Relaxed structures: BaYBi

Films of BaYBi with (100) faces were cut to different thicknesses. Each has the bulk's composition, and bare surfaces. Indices refer to the conventional cell of the ordered crystal (I4/mmm). The in-plane lattice was held at the bulk's, and all atoms relaxed.

BaYBi (I4/mmm), relaxed in PBEsol (Quantum ESPRESSO):
{"group": "I4/mmm", "cell": {"a": 4.893, "c": 18.109}, "sites": [["Ba", "4e", 0, 0, 0.1755], ["Bi", "4e", 0, 0, 0.3798], ["Y", "4c", 0, 0.5, 0]]}

The (100) surface of BaYBi (I4/mmm), 4.9 Å film, relaxed in r2SCAN (VASP):
12
Lattice="18.2963 0 0 0 4.9872 0 0 0 15.4418" pbc="T T F"
Y 9.148 0 6.056
Ba 5.79 2.494 6.188
Ba 12.506 2.494 6.188
Y 0 0 6.803
Bi 2.155 2.494 7.062
Bi 16.141 2.494 7.062
Bi 6.993 0 8.38
Bi 11.304 0 8.38
Y 9.148 2.494 8.639
Ba 3.358 0 9.254
Ba 14.938 0 9.254
Y 0 2.494 9.386

The (100) surface of BaYBi (I4/mmm), 4.9 Å film, relaxed in PBEsol (Quantum ESPRESSO):
12
Lattice="18.1096 0 0 0 4.8927 0 0 0 15.4418" pbc="T T F"
Y 9.055 0 6.082
Ba 5.678 2.446 6.197
Ba 12.431 2.446 6.197
Y 0 0 6.894
Bi 2.153 2.446 7.102
Bi 15.956 2.446 7.102
Bi 6.902 0 8.34
Bi 11.208 0 8.34
Y 9.055 2.446 8.548
Ba 3.376 0 9.244
Ba 14.733 0 9.244
Y 0 2.446 9.36

The (100) surface of BaYBi (I4/mmm), 7.3 Å film, relaxed in r2SCAN (VASP):
18
Lattice="18.2963 0 0 0 4.9872 0 0 0 17.8837" pbc="T T F"
Y 0 0 6.257
Ba 5.914 2.494 6.3
Ba 12.383 2.494 6.3
Bi 2.129 2.494 6.523
Bi 16.168 2.494 6.523
Y 9.148 0 6.592
Ba 3.18 0 8.942
Bi 6.88 0 8.942
Bi 11.416 0 8.942
Ba 15.117 0 8.942
Y 0 2.494 8.942
Y 9.148 2.494 8.942
Y 9.148 0 11.292
Bi 2.129 2.494 11.361
Bi 16.168 2.494 11.361
Y 0 0 11.626
Ba 5.914 2.494 11.584
Ba 12.383 2.494 11.584

The (100) surface of BaYBi (I4/mmm), 7.3 Å film, relaxed in PBEsol (Quantum ESPRESSO):
18
Lattice="18.1096 0 0 0 4.8927 0 0 0 17.8837" pbc="T T F"
Y 0 0 6.278
Ba 5.848 2.446 6.386
Ba 12.262 2.446 6.386
Bi 2.11 2.446 6.538
Bi 16 2.446 6.538
Y 9.055 0 6.662
Ba 3.144 0 8.942
Bi 6.787 0 8.942
Bi 11.322 0 8.942
Ba 14.965 0 8.942
Y 0 2.446 8.942
Y 9.055 2.446 8.942
Y 9.055 0 11.222
Bi 2.11 2.446 11.345
Bi 16 2.446 11.345
Ba 5.848 2.446 11.497
Ba 12.262 2.446 11.497
Y 0 0 11.605

The (100) surface of BaYBi (I4/mmm), 9.8 Å film, relaxed in r2SCAN (VASP):
24
Lattice="18.2963 0 0 0 4.9872 0 0 0 20.3255" pbc="T T F"
Ba 5.893 2.494 6.129
Ba 12.404 2.494 6.129
Y 9.148 0 6.246
Y 0 0 6.512
Bi 2.134 2.494 6.684
Bi 16.162 2.494 6.684
Bi 6.938 0 8.706
Bi 11.359 0 8.706
Y 9.148 2.494 8.704
Ba 3.205 0 8.975
Ba 15.091 0 8.975
Y 0 2.494 9.147
Y 9.148 0 11.178
Ba 5.943 2.494 11.35
Ba 12.353 2.494 11.35
Y 0 0 11.621
Bi 2.21 2.494 11.62
Bi 16.086 2.494 11.62
Bi 7.014 0 13.642
Bi 11.282 0 13.642
Y 9.148 2.494 13.813
Y 0 2.494 14.079
Ba 3.256 0 14.196
Ba 15.041 0 14.196

The (100) surface of BaYBi (I4/mmm), 9.8 Å film, relaxed in PBEsol (Quantum ESPRESSO):
24
Lattice="18.1096 0 0 0 4.8927 0 0 0 20.3255" pbc="T T F"
Ba 5.743 2.446 6.216
Ba 12.367 2.446 6.216
Y 9.055 0 6.31
Y 0 0 6.651
Bi 2.108 2.446 6.819
Bi 16.001 2.446 6.819
Bi 6.837 0 8.635
Bi 11.273 0 8.635
Y 9.055 2.446 8.626
Ba 3.164 0 9.102
Ba 14.946 0 9.102
Y 0 2.446 9.288
Y 9.055 0 11.037
Ba 5.891 2.446 11.224
Ba 12.218 2.446 11.224
Y 0 0 11.7
Bi 2.218 2.446 11.691
Bi 15.892 2.446 11.691
Bi 6.946 0 13.506
Bi 11.163 0 13.506
Y 9.055 2.446 13.675
Y 0 2.446 14.015
Ba 3.312 0 14.109
Ba 14.797 0 14.109
